Relaxed structures: CdZn4O5

In CdZn4O5, every Cd atom was replaced by Mg or Ge. Each began in the structure of CdZn4O5, and the atoms and the lattice relaxed within its symmetry.

CdZn4O5 (R3m), relaxed in r2SCAN (VASP):
{"group": "R3m", "cell": {"a": 3.276, "c": 40.93}, "sites": [["Cd", "3a", 0, 0, 0.2016], ["O", "3a", 0, 0, 0.0498], ["O", "3a", 0, 0, 0.2555], ["O", "3a", 0, 0, 0.4467], ["O", "3a", 0, 0, 0.6526], ["O", "3a", 0, 0, 0.8431], ["Zn", "3a", 0, 0, 0.0017], ["Zn", "3a", 0, 0, 0.3988], ["Zn", "3a", 0, 0, 0.6045], ["Zn", "3a", 0, 0, 0.7956]]}

GeZn4O5 (R3m), unstable to distortion according to a learned potential, relaxed in r2SCAN (VASP):
{"group": "R3m", "cell": {"a": 3.242, "c": 41.556}, "sites": [["Ge", "3a", 0, 0, 0.2008], ["O", "3a", 0, 0, 0.05], ["O", "3a", 0, 0, 0.2583], ["O", "3a", 0, 0, 0.4461], ["O", "3a", 0, 0, 0.654], ["O", "3a", 0, 0, 0.8423], ["Zn", "3a", 0, 0, 0.0015], ["Zn", "3a", 0, 0, 0.3976], ["Zn", "3a", 0, 0, 0.6056], ["Zn", "3a", 0, 0, 0.7937]]}

MgZn4O5 (R3m), held on the lattice of CdZn4O5, relaxed in PBE (VASP):
{"group": "R3m", "cell": {"a": 3.326, "c": 41.421}, "sites": [["Mg", "3a", 0, 0, 0.8005], ["O", "3a", 0, 0, 0.1497], ["O", "3a", 0, 0, 0.3503], ["O", "3a", 0, 0, 0.55], ["O", "3a", 0, 0, 0.7509], ["O", "3a", 0, 0, 0.9501], ["Zn", "3a", 0, 0, 0.1993], ["Zn", "3a", 0, 0, 0.3999], ["Zn", "3a", 0, 0, 0.5997], ["Zn", "3a", 0, 0, 0.9998]]}
